Relaxed structures: BaZnSn

In BaZnSn, one Zn atom in 8 was replaced by Al or Ga. All runs used one cell of 24 atoms, in which the atoms and the lattice relaxed.

BaZnSn (P63/mmc), relaxed in r2SCAN:
{"group": "P6_3/mmc", "cell": {"a": 4.692, "c": 9.976}, "sites": [["Ba", "2a", 0, 0, 0], ["Sn", "2d", "1/3", "2/3", 0.75], ["Zn", "2c", "1/3", "2/3", 0.25]]}

BaZnSn (P63/mmc), relaxed in PBEsol:
{"group": "P6_3/mmc", "cell": {"a": 4.645, "c": 9.766}, "sites": [["Ba", "2a", 0, 0, 0], ["Sn", "2c", "1/3", "2/3", 0.25], ["Zn", "2d", "1/3", "2/3", 0.75]]}

BaZnSn (P63/mmc), relaxed in r2SCAN+SOC:
{"group": "P6_3/mmc", "cell": {"a": 4.689, "c": 9.979}, "sites": [["Ba", "2a", 0, 0, 0], ["Sn", "2d", "1/3", "2/3", 0.75], ["Zn", "2c", "1/3", "2/3", 0.25]]}

BaZnSn (P63/mmc), relaxed in HSE06:
{"group": "P6_3/mmc", "cell": {"a": 4.725, "c": 9.919}, "sites": [["Ba", "2a", 0, 0, 0], ["Sn", "2d", "1/3", "2/3", 0.75], ["Zn", "2c", "1/3", "2/3", 0.25]]}

BaZnSn (P63/mmc), relaxed in HSE03:
{"group": "P6_3/mmc", "cell": {"a": 4.729, "c": 9.927}, "sites": [["Ba", "2a", 0, 0, 0], ["Sn", "2d", "1/3", "2/3", 0.75], ["Zn", "2c", "1/3", "2/3", 0.25]]}

Al substituting for Zn in BaZnSn (P63/mmc), 1 in 8, relaxed in r2SCAN:
{"group": "P-6m2", "cell": {"a": 9.347, "c": 10.097}, "sites": [["Al", "1a", 0, 0, 0], ["Ba", "2h", "1/3", "2/3", 0.2526], ["Ba", "6n", 0.3342, 0.1671, 0.2536], ["Sn", "1b", 0, 0, 0.5], ["Sn", "1e", "2/3", "1/3", 0], ["Sn", "3j", 0.1683, 0.3366, 0], ["Sn", "3k", 0.0005, 0.5003, 0.5], ["Zn", "1f", "2/3", "1/3", 0.5], ["Zn", "3j", 0.5019, 0.0037, 0], ["Zn", "3k", 0.1667, 0.3334, 0.5]]}

Al substituting for Zn in BaZnSn (P63/mmc), 1 in 8, relaxed in PBEsol:
{"group": "P-6m2", "cell": {"a": 9.271, "c": 9.845}, "sites": [["Al", "1a", 0, 0, 0], ["Ba", "2h", "1/3", "2/3", 0.2518], ["Ba", "6n", 0.3346, 0.1673, 0.2536], ["Sn", "1b", 0, 0, 0.5], ["Sn", "1e", "2/3", "1/3", 0], ["Sn", "3j", 0.1684, 0.3369, 0], ["Sn", "3k", 0.0007, 0.5004, 0.5], ["Zn", "1f", "2/3", "1/3", 0.5], ["Zn", "3j", 0.5018, 0.0037, 0], ["Zn", "3k", 0.1667, 0.3335, 0.5]]}

Al substituting for Zn in BaZnSn (P63/mmc), 1 in 8, relaxed in r2SCAN+SOC:
{"group": "P-6m2", "cell": {"a": 9.346, "c": 10.09}, "sites": [["Al", "1a", 0, 0, 0], ["Ba", "2h", "1/3", "2/3", 0.2526], ["Ba", "6n", 0.3342, 0.1671, 0.2536], ["Sn", "1b", 0, 0, 0.5], ["Sn", "1e", "2/3", "1/3", 0], ["Sn", "3j", 0.1683, 0.3366, 0], ["Sn", "3k", 0.0005, 0.5003, 0.5], ["Zn", "1f", "2/3", "1/3", 0.5], ["Zn", "3j", 0.5019, 0.0037, 0], ["Zn", "3k", 0.1667, 0.3334, 0.5]]}

Al substituting for Zn in BaZnSn (P63/mmc), 1 in 8, relaxed in HSE06:
{"group": "P-6m2", "cell": {"a": 9.404, "c": 10.043}, "sites": [["Al", "1a", 0, 0, 0], ["Ba", "2h", "1/3", "2/3", 0.2528], ["Ba", "6n", 0.3337, 0.1668, 0.2538], ["Sn", "1b", 0, 0, 0.5], ["Sn", "1e", "2/3", "1/3", 0], ["Sn", "3j", 0.1675, 0.335, 0], ["Sn", "3k", 0.0005, 0.5002, 0.5], ["Zn", "1f", "2/3", "1/3", 0.5], ["Zn", "3j", 0.5019, 0.0039, 0], ["Zn", "3k", 0.1668, 0.3335, 0.5]]}

Ga substituting for Zn in BaZnSn (P63/mmc), 1 in 8, relaxed in r2SCAN:
{"group": "P-6m2", "cell": {"a": 9.336, "c": 10.087}, "sites": [["Ba", "2h", "1/3", "2/3", 0.2537], ["Ba", "6n", 0.3325, 0.1662, 0.2525], ["Ga", "1a", 0, 0, 0], ["Sn", "1b", 0, 0, 0.5], ["Sn", "1e", "2/3", "1/3", 0], ["Sn", "3j", 0.1685, 0.3369, 0], ["Sn", "3k", 0, 0.5, 0.5], ["Zn", "1f", "2/3", "1/3", 0.5], ["Zn", "3j", 0.502, 0.004, 0], ["Zn", "3k", 0.1668, 0.3335, 0.5]]}

Ga substituting for Zn in BaZnSn (P63/mmc), 1 in 8, relaxed in PBEsol:
{"group": "P-6m2", "cell": {"a": 9.261, "c": 9.843}, "sites": [["Ba", "2h", "1/3", "2/3", 0.2527], ["Ba", "6n", 0.3329, 0.1665, 0.2527], ["Ga", "1a", 0, 0, 0], ["Sn", "1b", 0, 0, 0.5], ["Sn", "1e", "2/3", "1/3", 0], ["Sn", "3j", 0.1685, 0.3369, 0], ["Sn", "3k", 0.0003, 0.5001, 0.5], ["Zn", "1f", "2/3", "1/3", 0.5], ["Zn", "3j", 0.502, 0.0039, 0], ["Zn", "3k", 0.1668, 0.3336, 0.5]]}

Ga substituting for Zn in BaZnSn (P63/mmc), 1 in 8, relaxed in r2SCAN+SOC:
{"group": "P-6m2", "cell": {"a": 9.335, "c": 10.081}, "sites": [["Ba", "2h", "1/3", "2/3", 0.2538], ["Ba", "6n", 0.3325, 0.1662, 0.2525], ["Ga", "1a", 0, 0, 0], ["Sn", "1b", 0, 0, 0.5], ["Sn", "1e", "2/3", "1/3", 0], ["Sn", "3j", 0.1685, 0.3369, 0], ["Sn", "3k", 0, 0.5, 0.5], ["Zn", "1f", "2/3", "1/3", 0.5], ["Zn", "3j", 0.502, 0.0041, 0], ["Zn", "3k", 0.1667, 0.3335, 0.5]]}

Ga substituting for Zn in BaZnSn (P63/mmc), 1 in 8, relaxed in HSE06:
{"group": "P-6m2", "cell": {"a": 9.397, "c": 10.039}, "sites": [["Ba", "2h", "1/3", "2/3", 0.2538], ["Ba", "6n", 0.3323, 0.1662, 0.2529], ["Ga", "1a", 0, 0, 0], ["Sn", "1b", 0, 0, 0.5], ["Sn", "1e", "2/3", "1/3", 0], ["Sn", "3j", 0.1678, 0.3357, 0], ["Sn", "3k", 0.0001, 0.5, 0.5], ["Zn", "1f", "2/3", "1/3", 0.5], ["Zn", "3j", 0.5021, 0.0042, 0], ["Zn", "3k", 0.1668, 0.3336, 0.5]]}

Ga substituting for Zn in BaZnSn (P63/mmc), 1 in 8, relaxed in HSE03:
{"group": "P-6m2", "cell": {"a": 9.406, "c": 10.049}, "sites": [["Ba", "2h", "1/3", "2/3", 0.2536], ["Ba", "6n", 0.3323, 0.1662, 0.2529], ["Ga", "1a", 0, 0, 0], ["Sn", "1b", 0, 0, 0.5], ["Sn", "1e", "2/3", "1/3", 0], ["Sn", "3j", 0.1679, 0.3358, 0], ["Sn", "3k", 0.0001, 0.5, 0.5], ["Zn", "1f", "2/3", "1/3", 0.5], ["Zn", "3j", 0.5021, 0.0042, 0], ["Zn", "3k", 0.1668, 0.3336, 0.5]]}
